Relaxed structures: BaSrRu2O6

Biaxial strain was applied to BaSrRu2O6 in the (111) plane. Positive strain is tensile. The atoms and the rest of the lattice relaxed, so that the only stress is the imposed one.

BaSrRu2O6 (Fm-3m), -0.5% biaxial strain in the (111) plane, spin-polarized, relaxed in PBEsol (Quantum ESPRESSO):
{"group": "R-3m", "cell": {"a": 5.557, "c": 13.741}, "sites": [["Ba", "3b", 0, 0, 0.5], ["O", "9d", 0, 0.5, 0.5], ["O", "9e", 0, 0.5, 0], ["Ru", "6c", 0, 0, 0.25], ["Sr", "3a", 0, 0, 0]]}

BaSrRu2O6 (Fm-3m), -1% biaxial strain in the (111) plane, spin-polarized, relaxed in PBEsol (Quantum ESPRESSO):
{"group": "R-3m", "cell": {"a": 5.529, "c": 13.802}, "sites": [["Ba", "3b", 0, 0, 0.5], ["O", "9d", 0, 0.5, 0.5], ["O", "9e", 0, 0.5, 0], ["Ru", "6c", 0, 0, 0.25], ["Sr", "3a", 0, 0, 0]]}

BaSrRu2O6 (Fm-3m), -1.5% biaxial strain in the (111) plane, spin-polarized, relaxed in PBEsol (Quantum ESPRESSO):
{"group": "R-3m", "cell": {"a": 5.501, "c": 13.865}, "sites": [["Ba", "3b", 0, 0, 0.5], ["O", "9d", 0, 0.5, 0.5], ["O", "9e", 0, 0.5, 0], ["Ru", "6c", 0, 0, 0.25], ["Sr", "3a", 0, 0, 0]]}

BaSrRu2O6 (Fm-3m), -1.5% biaxial strain in the (111) plane, other dimensions held, spin-polarized, relaxed in PBEsol (Quantum ESPRESSO):
{"group": "R-3m", "cell": {"a": 5.501, "c": 13.681}, "sites": [["Ba", "3b", 0, 0, 0.5], ["O", "9d", 0, 0.5, 0.5], ["O", "9e", 0, 0.5, 0], ["Ru", "6c", 0, 0, 0.25], ["Sr", "3a", 0, 0, 0]]}
